Relaxed structures: Ga2Se3

In Ga2Se3, a fraction x of the Se atoms was replaced by Te. Every composition used one cell of 10 atoms with 6 of these sites, and the atoms and the lattice relaxed.

Ga2Se3 (Cc), relaxed in LDA (VASP):
{"group": "Cc", "cell": {"a": 6.575, "b": 11.489, "c": 6.576, "beta": 109.0}, "sites": [["Ga", "4a", 0.4706, 0.2481, 0.9952], ["Ga", "4a", 0.4992, 0.4142, 0.4987], ["Se", "4a", 0.3253, 0.4218, 0.1096], ["Se", "4a", 0.3616, 0.235, 0.6056], ["Se", "4a", 0.3731, 0.0804, 0.1432]]}

Ga2Se3 (Cc), relaxed in OFR2 (VASP):
{"group": "Cc", "cell": {"a": 6.644, "b": 11.641, "c": 6.625, "beta": 108.77}, "sites": [["Ga", "4a", 0.0306, 0.2516, 0.5045], ["Ga", "4a", 0.4997, 0.4146, 0.5013], ["Se", "4a", 0.1296, 0.4177, 0.3603], ["Se", "4a", 0.1412, 0.2612, 0.893], ["Se", "4a", 0.169, 0.0781, 0.3885]]}

Ga4TeSe5 (P1), relaxed in PBEsol (our DFT code):
10
Lattice="3.414 -5.9323 -0.0028 3.3559 5.8992 -0.0207 -2.1279 0.0007 6.3224" pbc="T T T"
Se 2.203 -2.884 0.669
Se 5.42 -0.967 0.671
Se 2.157 1.009 0.871
Ga 2.186 -3.015 3.121
Ga 2.239 4.899 3.125
Se 4.302 0.895 3.828
Se 1.147 2.799 3.807
Te 1.205 -0.901 4.146
Ga 1.269 -4.923 6.288
Ga 1.051 2.925 6.262

Ga4TeSe5 (P1), relaxed in r2SCAN (our DFT code):
10
Lattice="3.4596 -6.0253 0.0013 3.3925 5.987 -0.0114 -2.1409 0.0052 6.3784" pbc="T T T"
Se 2.196 -3.007 0.695
Se 5.546 -0.991 0.707
Se 2.162 1.059 0.852
Ga 2.212 -3.059 3.152
Ga 2.275 4.982 3.162
Se 4.425 0.91 3.893
Se 1.129 2.915 3.867
Te 1.214 -0.943 4.139
Ga 1.063 2.973 6.33
Ga 1.304 -5.005 6.351

Ga4Te3Se3 (P1), relaxed in PBEsol (our DFT code):
10
Lattice="3.5185 -6.036 -0.0054 3.4359 5.9889 -0.0015 -2.1694 0.0164 6.6377" pbc="T T T"
Ga 3.566 -5.026 0.035
Te 2.33 -2.753 0.671
Se 5.643 -0.959 0.801
Se 2.237 1.056 0.932
Ga 2.144 -2.96 3.288
Ga 2.441 4.917 3.254
Te 1.151 2.722 4.009
Te 4.353 0.82 4.059
Se 1.161 -1.01 4.199
Ga 1.039 3.026 6.628

Ga4Te3Se3 (P1), relaxed in LDA (VASP):
10
Lattice="3.4822 -5.9597 -0.0115 3.3983 5.912 -0.0103 -2.1608 0.015 6.5723" pbc="T T T"
Ga 3.526 -4.96 0.029
Te 2.319 -2.691 0.658
Se 5.564 -0.949 0.773
Se 2.225 1.022 0.922
Ga 2.4 4.85 3.214
Ga 2.116 -2.92 3.251
Te 4.277 0.806 3.998
Te 1.137 2.662 3.96
Se 1.144 -0.983 4.165
Ga 1.019 2.983 6.556

Ga4Te3Se3 (P1), relaxed in r2SCAN+D3(BJ)-ATM (our DFT code):
10
Lattice="3.5377 -6.0853 0.0043 3.4589 6.0403 -0.0008 -2.1727 0.0108 6.6708" pbc="T T T"
Ga 3.588 -5.087 0.044
Ga 3.222 3.022 0.002
Te 2.319 -2.841 0.702
Se 5.714 -0.98 0.824
Se 2.246 1.06 0.89
Ga 2.156 -2.972 3.325
Ga 2.465 4.977 3.271
Te 1.144 2.809 4.046
Te 4.424 0.843 4.097
Se 1.16 -1.024 4.195

Ga4Te3Se3 (P1), relaxed in OFR2 (VASP):
10
Lattice="3.5182 -6.0551 0.0014 3.4441 6.0128 0 -2.1641 0.012 6.64" pbc="T T T"
Ga 3.571 -5.052 0.038
Ga 3.208 3.02 0
Te 2.315 -2.803 0.692
Se 5.664 -0.962 0.809
Se 2.241 1.059 0.907
Ga 2.148 -2.968 3.307
Ga 2.451 4.946 3.252
Te 1.149 2.771 4.022
Te 4.385 0.833 4.072
Se 1.157 -1.018 4.188

Ga4Te5Se (P1), relaxed in PBEsol (our DFT code):
10
Lattice="3.5806 -6.2194 0.009 3.5133 6.1811 -0.0613 -2.2556 -0.0259 6.7811" pbc="T T T"
Ga 3.643 -5.1 0.003
Te 2.334 -2.885 0.723
Te 5.635 -0.972 0.72
Se 2.271 1.107 0.85
Ga 2.395 5.066 3.347
Ga 2.231 -3.152 3.353
Te 1.2 2.789 4.041
Te 4.439 0.876 4.105
Te 1.223 -1.041 4.423
Ga 1.037 3.01 6.683

Ga2Te3 (Cc), relaxed in HSE06 (our DFT code):
{"group": "Cc", "cell": {"a": 7.292, "b": 12.803, "c": 7.258, "beta": 108.73}, "sites": [["Ga", "4a", 0.0008, 0.0862, 0.0014], ["Ga", "4a", 0.0305, 0.2492, 0.505], ["Te", "4a", 0.131, 0.4149, 0.3613], ["Te", "4a", 0.1418, 0.2603, 0.8922], ["Te", "4a", 0.1661, 0.0772, 0.3875]]}

Ga2Te3 (Cc), relaxed in PBEsol (our DFT code):
{"group": "Cc", "cell": {"a": 7.181, "b": 12.521, "c": 7.18, "beta": 109.06}, "sites": [["Ga", "4a", 0.0019, 0.0877, 0.0016], ["Ga", "4a", 0.0289, 0.2489, 0.5061], ["Te", "4a", 0.1253, 0.4181, 0.3537], ["Te", "4a", 0.1367, 0.2686, 0.8953], ["Te", "4a", 0.1774, 0.0764, 0.3909]]}

Ga2Te3 (Cc), relaxed in OFR2 (VASP):
{"group": "Cc", "cell": {"a": 7.187, "b": 12.557, "c": 7.17, "beta": 108.89}, "sites": [["Ga", "4a", 0.0012, 0.0869, 0.0007], ["Ga", "4a", 0.0297, 0.2493, 0.5059], ["Te", "4a", 0.1271, 0.4177, 0.3574], ["Te", "4a", 0.1389, 0.2655, 0.8945], ["Te", "4a", 0.1732, 0.0769, 0.3891]]}

Ga2Te3 (Cc), relaxed in LDA (SIESTA):
{"group": "Cc", "cell": {"a": 7.121, "b": 12.348, "c": 7.121, "beta": 109.09}, "sites": [["Ga", "4a", 0.4713, 0.2506, 0.9926], ["Ga", "4a", 0.4982, 0.4112, 0.4988], ["Te", "4a", 0.3178, 0.4239, 0.1079], ["Te", "4a", 0.3649, 0.2267, 0.6021], ["Te", "4a", 0.3777, 0.0796, 0.1509]]}
